Relaxed structures: Fe3Co4Ge2

In Fe3Co4Ge2, every Fe atom was replaced by Cr, Mn, Ni or Cu. Each began in the structure of Fe3Co4Ge2, and the atoms and the lattice relaxed within its symmetry.

Fe3Co4Ge2 (P-3m1), spin-polarized, relaxed in HISS (doubtful):
{"group": "P-3m1", "cell": {"a": 4.072, "c": 7.577}, "sites": [["Co", "2c", 0, 0, 0.3352], ["Co", "2d", "1/3", "2/3", 0.1059], ["Fe", "1a", 0, 0, 0], ["Fe", "2d", "1/3", "2/3", 0.4277], ["Ge", "2d", "1/3", "2/3", 0.7791]]}

Cr3Co4Ge2 (P-3m1), spin-polarized, relaxed in r2SCAN (doubtful):
{"group": "P-3m1", "cell": {"a": 4.009, "c": 7.465}, "sites": [["Co", "2c", 0, 0, 0.3394], ["Co", "2d", "1/3", "2/3", 0.1154], ["Cr", "1a", 0, 0, 0], ["Cr", "2d", "1/3", "2/3", 0.4454], ["Ge", "2d", "1/3", "2/3", 0.7844]]}

Mn3Co4Ge2 (P-3m1), spin-polarized, relaxed in r2SCAN:
{"group": "P-3m1", "cell": {"a": 4.065, "c": 7.532}, "sites": [["Co", "2c", 0, 0, 0.3369], ["Co", "2d", "1/3", "2/3", 0.1056], ["Ge", "2d", "1/3", "2/3", 0.7817], ["Mn", "1a", 0, 0, 0], ["Mn", "2d", "1/3", "2/3", 0.4252]]}

Mn3Co4Ge2 (P-3m1), spin-polarized, relaxed in HSE06 (doubtful):
{"group": "P-3m1", "cell": {"a": 4.159, "c": 7.688}, "sites": [["Co", "2c", 0, 0, 0.3481], ["Co", "2d", "1/3", "2/3", 0.1087], ["Ge", "2d", "1/3", "2/3", 0.7925], ["Mn", "1a", 0, 0, 0], ["Mn", "2d", "1/3", "2/3", 0.4254]]}

Mn3Co4Ge2 (P-3m1), spin-polarized, relaxed in HISS (doubtful):
{"group": "P-3m1", "cell": {"a": 4.229, "c": 7.879}, "sites": [["Co", "2c", 0, 0, 0.3489], ["Co", "2d", "1/3", "2/3", 0.1099], ["Ge", "2d", "1/3", "2/3", 0.7823], ["Mn", "1a", 0, 0, 0], ["Mn", "2d", "1/3", "2/3", 0.428]]}

Ni3Co4Ge2 (P-3m1), spin-polarized, unstable to distortion according to a learned potential, relaxed in r2SCAN (doubtful):
{"group": "P-3m1", "cell": {"a": 3.99, "c": 7.322}, "sites": [["Co", "2c", 0, 0, 0.3362], ["Co", "2d", "1/3", "2/3", 0.1094], ["Ge", "2d", "1/3", "2/3", 0.7809], ["Ni", "1a", 0, 0, 0], ["Ni", "2d", "1/3", "2/3", 0.456]]}

Ni3Co4Ge2 (P-3m1), spin-polarized, unstable to distortion according to a learned potential, relaxed in HSE06 (doubtful):
{"group": "P-3m1", "cell": {"a": 4.076, "c": 7.4}, "sites": [["Co", "2c", 0, 0, 0.3365], ["Co", "2d", "1/3", "2/3", 0.105], ["Ge", "2d", "1/3", "2/3", 0.7697], ["Ni", "1a", 0, 0, 0], ["Ni", "2d", "1/3", "2/3", 0.4281]]}

Ni3Co4Ge2 (P-3m1), spin-polarized, unstable to distortion according to a learned potential, relaxed in HISS (doubtful):
{"group": "P-3m1", "cell": {"a": 4.084, "c": 7.65}, "sites": [["Co", "2c", 0, 0, 0.3399], ["Co", "2d", "1/3", "2/3", 0.1092], ["Ge", "2d", "1/3", "2/3", 0.7556], ["Ni", "1a", 0, 0, 0], ["Ni", "2d", "1/3", "2/3", 0.426]]}

Cu3Co4Ge2 (P-3m1), spin-polarized, relaxed in HSE06 (doubtful):
{"group": "P-3m1", "cell": {"a": 4.166, "c": 7.772}, "sites": [["Co", "2c", 0, 0, 0.3362], ["Co", "2d", "1/3", "2/3", 0.1126], ["Cu", "1a", 0, 0, 0], ["Cu", "2d", "1/3", "2/3", 0.4491], ["Ge", "2d", "1/3", "2/3", 0.7766]]}

Cu3Co4Ge2 (P-3m1), spin-polarized, relaxed in HISS (doubtful):
{"group": "P-3m1", "cell": {"a": 4.183, "c": 7.752}, "sites": [["Co", "2c", 0, 0, 0.3342], ["Co", "2d", "1/3", "2/3", 0.1118], ["Cu", "1a", 0, 0, 0], ["Cu", "2d", "1/3", "2/3", 0.4482], ["Ge", "2d", "1/3", "2/3", 0.7733]]}
